Relaxed structures: Pb3SSe2

Films of Pb3SSe2 with (010) faces were cut to different thicknesses. Each has the bulk's composition, and bare surfaces. The in-plane lattice was held at the bulk's, and all atoms relaxed.

Pb3SSe2 (Immm), relaxed in r2SCAN:
{"group": "Immm", "cell": {"a": 4.318, "b": 6.117, "c": 12.962}, "sites": [["Pb", "2c", 0, 0, 0.5], ["Pb", "4i", 0, 0, 0.1605], ["S", "2b", 0, 0.5, 0.5], ["Se", "4j", 0, 0.5, 0.1684]]}

The (010) surface of Pb3SSe2 (Immm), 6.0 Å film, relaxed in r2SCAN:
12
Lattice="12.9618 0 0 0 4.3178 0 0 0 16.0217" pbc="T T F"
Pb 0 2.159 6.484
Se 2.206 0 6.583
Se 10.755 0 6.583
Pb 4.413 2.159 6.652
Pb 8.549 2.159 6.652
S 6.481 0 6.874
S 0 2.159 9.148
Pb 2.068 0 9.37
Pb 10.893 0 9.37
Se 4.274 2.159 9.439
Se 8.687 2.159 9.439
Pb 6.481 0 9.538

The (010) surface of Pb3SSe2 (Immm), 6.0 Å film, relaxed in PBEsol:
12
Lattice="12.8058 0 0 0 4.265 0 0 0 16.0217" pbc="T T F"
Se 2.182 0 6.537
Se 10.624 0 6.537
Pb 0 2.133 6.526
Pb 4.357 2.133 6.691
Pb 8.449 2.133 6.691
S 6.403 0 6.826
S 0 2.133 9.196
Pb 2.046 0 9.331
Pb 10.76 0 9.331
Pb 6.403 0 9.496
Se 4.221 2.133 9.485
Se 8.584 2.133 9.485

The (010) surface of Pb3SSe2 (Immm), 9.1 Å film, relaxed in r2SCAN:
18
Lattice="12.9618 0 0 0 4.3178 0 0 0 19.0433" pbc="T T F"
Se 2.197 0 6.505
Se 10.765 0 6.505
S 6.481 0 6.626
Pb 4.399 2.159 6.566
Pb 8.562 2.159 6.566
Pb 0 2.159 6.654
Pb 2.108 0 9.522
Pb 6.481 0 9.522
Pb 10.853 0 9.522
S 0 2.159 9.522
Se 4.292 2.159 9.522
Se 8.67 2.159 9.522
S 6.481 0 12.417
Pb 0 2.159 12.389
Se 2.197 0 12.538
Se 10.765 0 12.538
Pb 4.399 2.159 12.477
Pb 8.562 2.159 12.477

The (010) surface of Pb3SSe2 (Immm), 9.1 Å film, relaxed in PBEsol:
18
Lattice="12.8058 0 0 0 4.265 0 0 0 19.0433" pbc="T T F"
Se 2.172 0 6.527
Se 10.634 0 6.527
S 6.403 0 6.647
Pb 4.349 2.133 6.594
Pb 8.457 2.133 6.594
Pb 0 2.133 6.685
Pb 2.078 0 9.522
Pb 6.403 0 9.522
Pb 10.728 0 9.522
S 0 2.133 9.522
Se 4.237 2.133 9.522
Se 8.568 2.133 9.522
S 6.403 0 12.397
Pb 0 2.133 12.358
Pb 4.349 2.133 12.449
Pb 8.457 2.133 12.449
Se 2.172 0 12.517
Se 10.634 0 12.517

The (010) surface of Pb3SSe2 (Immm), 12.1 Å film, relaxed in r2SCAN:
24
Lattice="12.9618 0 0 0 4.3178 0 0 0 22.065" pbc="T T F"
Se 2.207 0 6.445
Se 10.754 0 6.445
Pb 0 2.159 6.459
Pb 4.4 2.159 6.543
Pb 8.562 2.159 6.543
S 6.481 0 6.722
S 0 2.159 9.179
Pb 2.079 0 9.309
Pb 10.883 0 9.309
Pb 6.481 0 9.436
Se 4.278 2.159 9.381
Se 8.684 2.159 9.381
Pb 0 2.159 12.629
Se 2.203 0 12.684
Se 10.758 0 12.684
Pb 4.402 2.159 12.756
Pb 8.56 2.159 12.756
S 6.481 0 12.886
S 0 2.159 15.343
Pb 2.081 0 15.522
Pb 10.881 0 15.522
Pb 6.481 0 15.606
Se 4.274 2.159 15.62
Se 8.688 2.159 15.62

The (010) surface of Pb3SSe2 (Immm), 12.1 Å film, relaxed in PBEsol:
24
Lattice="12.8058 0 0 0 4.265 0 0 0 22.065" pbc="T T F"
Se 2.178 0 6.485
Se 10.627 0 6.485
Pb 0 2.133 6.584
Pb 4.349 2.133 6.628
Pb 8.457 2.133 6.628
S 6.403 0 6.746
S 0 2.133 9.323
Pb 2.057 0 9.368
Pb 10.749 0 9.368
Pb 6.403 0 9.488
Se 4.227 2.133 9.475
Se 8.579 2.133 9.475
Se 2.176 0 12.59
Se 10.63 0 12.59
Pb 0 2.133 12.577
S 6.403 0 12.742
Pb 4.346 2.133 12.697
Pb 8.46 2.133 12.697
S 0 2.133 15.319
Pb 2.054 0 15.437
Pb 10.752 0 15.437
Pb 6.403 0 15.481
Se 4.224 2.133 15.58
Se 8.581 2.133 15.58
